Relaxed structures: MgPd3P

One point defect at a time was put into MgPd3P: Pd-on-P antisite; P-on-Pd antisite (site 1 of 3). The perfect cell has 30 atoms. Its lattice was held, and the atoms relaxed.

MgPd3P (P-1), relaxed in r2SCAN:
{"group": "P-1", "cell": {"a": 3.943, "b": 5.833, "c": 6.913, "alpha": 100.39, "beta": 90.0, "gamma": 90.0}, "sites": [["Mg", "2i", 0.25, 0.8245, 0.8718], ["P", "2i", 0.2499, 0.2649, 0.5916], ["Pd", "2i", 0.2496, 0.4728, 0.3405], ["Pd", "2i", 0.2501, 0.9576, 0.3252], ["Pd", "2i", 0.2501, 0.3351, 0.9231]]}

MgPd3P (P-1), relaxed in PBEsol:
{"group": "P-1", "cell": {"a": 3.909, "b": 5.807, "c": 6.876, "alpha": 79.48, "beta": 90.0, "gamma": 90.0}, "sites": [["Mg", "2i", 0.25, 0.8242, 0.1302], ["P", "2i", 0.25, 0.2641, 0.4095], ["Pd", "2i", 0.2495, 0.4736, 0.6596], ["Pd", "2i", 0.2501, 0.3375, 0.0776], ["Pd", "2i", 0.2501, 0.9553, 0.6752]]}

A neutral Pd-on-P antisite in MgPd3P (P-1), 30-atom cell, relaxed in r2SCAN:
30
Lattice="5.8328 -3.9427 -0.0098 -1.2354 3.9427 6.8019 -5.8328 -7.8854 0.0098" pbc="T T T"
Pd -1.722 -9.046 0.418
Pd -2.063 -4.81 0.488
Pd 3.389 -4.828 0.487
Mg 0.643 -4.875 0.913
Mg 1.249 -0.777 0.965
Mg 1.081 -8.979 1.092
Pd -0.546 -2.366 1.801
Pd -0.555 -7.082 2.138
Pd -0.723 0.82 2.232
Pd 2.258 -6.774 2.282
Pd -3.242 -6.825 2.443
Pd 2.137 -3.008 2.428
P -2.154 -8.972 2.639
P -2.195 -0.967 2.778
Pd -1.485 -4.571 3.011
P 0.271 -3.328 3.868
P 0.875 1.006 3.981
P 0.754 -6.949 4.073
Pd -0.629 -8.917 4.387
Pd 2.199 -0.971 4.423
Pd -3.669 -4.949 4.497
Pd 2.146 -4.931 4.499
Pd -0.592 -0.952 4.496
Pd -0.554 -5.279 5.332
Mg -2.188 -7.186 5.871
Mg -1.974 -2.953 5.874
Mg -2.197 1.121 5.908
Pd 0.773 -2.904 6.098
Pd -4.573 -3.047 6.344
Pd 0.59 1.075 6.252

A neutral Pd-on-P antisite in MgPd3P (P-1), 30-atom cell, relaxed in PBEsol:
30
Lattice="5.8068 -3.9091 -0.0157 -1.2369 3.9091 6.7639 -5.8068 -7.8183 0.0157" pbc="T T T"
Pd -1.718 -8.998 0.404
Pd -2.069 -4.761 0.54
Pd 3.461 -4.736 0.463
Mg 0.667 -4.848 0.907
Mg 1.118 -0.742 0.889
Mg 1.076 -8.924 1.17
Pd -0.575 -2.413 1.819
Pd -0.561 -7.024 2.104
Pd 2.262 -6.719 2.298
Pd -0.746 0.831 2.26
Pd 2.124 -2.998 2.371
Pd -3.214 -6.8 2.452
P -2.16 -8.918 2.611
P -2.19 -0.969 2.762
Pd -1.463 -4.581 3.06
P 0.299 -3.284 3.883
P 0.873 0.979 3.959
P 0.694 -6.836 4.063
Pd -0.638 -8.85 4.35
Pd -3.701 -4.868 4.424
Pd 2.151 -1.045 4.368
Pd 2.153 -4.87 4.496
Pd -0.588 -0.951 4.472
Pd -0.484 -5.188 5.377
Mg -2.263 -7.028 5.591
Mg -1.963 -2.931 5.826
Mg -2.175 1.095 5.87
Pd 0.795 -2.848 6.115
Pd 0.609 1.076 6.212
Pd -4.518 -3.033 6.326

A neutral P-on-Pd antisite (site 1 of 3) in MgPd3P (P-1), 30-atom cell, relaxed in r2SCAN:
30
Lattice="5.8328 -3.9427 -0.0098 -1.2354 3.9427 6.8019 -5.8328 -7.8854 0.0098" pbc="T T T"
Pd -2.028 -8.89 0.532
Pd 3.697 -4.984 0.511
Pd -2 -4.843 0.476
Mg 0.823 -4.869 0.819
Mg 0.839 -8.901 0.853
Mg 0.931 -0.997 1.033
Pd -0.717 -6.87 2.082
Pd 5.083 -3.017 2.078
Pd -0.687 -2.918 2.249
Pd -3.504 -6.838 2.33
Pd -3.555 -3 2.319
Pd 2.291 -2.995 2.33
P -2.024 -4.899 2.729
P -1.993 -8.873 2.796
P -2.106 -1.019 2.78
P 0.679 1.028 3.913
P 0.686 -6.982 3.958
P 0.782 -2.958 4.048
Pd 2.167 -0.969 4.381
Pd -3.443 -4.962 4.543
Pd 2.224 -4.921 4.487
Pd -0.593 -4.991 4.598
Pd -0.661 -0.936 4.613
P -5.839 -4.908 5.109
Mg -2.13 1.104 5.795
Mg -2.081 -7.014 5.922
Mg -2.085 -2.949 5.918
Pd 0.886 0.99 6.241
Pd 0.761 -2.958 6.283
Pd -4.935 -2.942 6.3

A neutral P-on-Pd antisite (site 1 of 3) in MgPd3P (P-1), 30-atom cell, relaxed in PBEsol:
30
Lattice="5.8068 -3.9091 -0.0157 -1.2369 3.9091 6.7639 -5.8068 -7.8183 0.0157" pbc="T T T"
Pd 3.663 -4.913 0.487
Pd -2.046 -4.832 0.488
Pd -2.077 -8.802 0.615
Mg 0.827 -4.845 0.81
Mg 0.832 -8.807 0.88
Mg 0.9 -0.989 1.04
Pd -0.699 -6.783 2.093
Pd 5.081 -2.989 2.088
Pd -0.694 -2.912 2.193
Pd -3.453 -6.8 2.297
Pd 2.301 -2.983 2.283
Pd -3.523 -2.945 2.278
P -2.046 -4.855 2.733
P -2.08 -1.006 2.752
P -1.813 -8.795 2.904
P 0.729 -6.844 3.927
P 0.75 0.921 3.879
P 0.783 -2.945 3.976
Pd 2.189 -0.984 4.34
Pd 2.218 -4.893 4.447
Pd -3.516 -4.914 4.507
Pd -0.609 -4.909 4.56
Pd -0.628 -0.975 4.563
P -5.9 -4.839 5.071
Mg -2.125 1.051 5.798
Mg -2.122 -6.89 5.905
Mg -2.119 -2.945 5.896
Pd 0.775 -2.941 6.21
Pd 0.824 1.015 6.181
Pd -4.978 -2.926 6.259
